Crystal record: YTaSiGe (Pmc21)

This crystal was derived from YTaSi2 (Pmc21; itself made from HfSi by substitution) by making a 1 + 1 superlattice of Si and Ge (100) planes (on the ordered crystal's own axes).

Method
VASP relaxed the cell in r2SCAN, with PBE PAW potentials (Si, Ge_d, Y_sv, Ta_pv), a 500 eV cutoff, Gaussian smearing of 0.1 eV. That geometry also served for all-electron LDA (FLEUR). A copy was also relaxed with PBEsol (GPAW) and the machine-learned potential MACE-MPA-0.

Computing times, on virtual CPUs of a shared server
Method | k-points | One run
r2SCAN (VASP) | 9×7×5 | not given
r2SCAN (GPAW) | 9×7×5 | 2.1 min on 6 CPUs
PBEsol (GPAW) | 9×7×5 | 2.7 min on 2 CPUs
LDA (FLEUR) | 9×7×5 | not given
r2SCAN+rVV10 (VASP) | 9×7×5 | not given
MACE-MPA-0 | n/a | under 1 s on 1 CPU
One run is the wall time to compute the 8-atom cell from scratch, at fixed geometry with those k-points, plus any analysis of its bands, orbitals and charges, which differs between methods.

The density of states is a broadened average over interpolated bands, and can be 20% or more from the value at the Fermi level itself.

Properties
Formation energy (eV/atom): r2SCAN gives −0.495, PBEsol gives −0.551, MACE-MPA-0 gives −0.476
Volume per atom (Å³): r2SCAN gives 18.33, PBEsol gives 17.95, MACE-MPA-0 gives 18.54
Bulk modulus (GPa): MACE-MPA-0 gives 136
Density of states within 0.4 eV of E_F (states/eV per atom): r2SCAN gives 0.31, PBEsol gives 0.33, LDA gives 0.36

It has no band gap in r2SCAN, and the states at the Fermi level are mainly Ta d and Y d.

Stability
At 0 K, MACE-MPA-0 finds no imaginary vibration in a supercell of 32 atoms.

Structure
{"space_group": "Pmc21 (No. 26)", "abc_angstrom": [3.843, 5.413, 7.051], "angles": [90, 90, 90], "sites": [["Ge", "2a", 0, 0.3778, 0.4596], ["Si", "2b", 0.5, 0.1021, 0.5459], ["Y", "2b", 0.5, 0.3749, 0.1742], ["Ta", "2a", 0, 0.1175, 0.8203]]}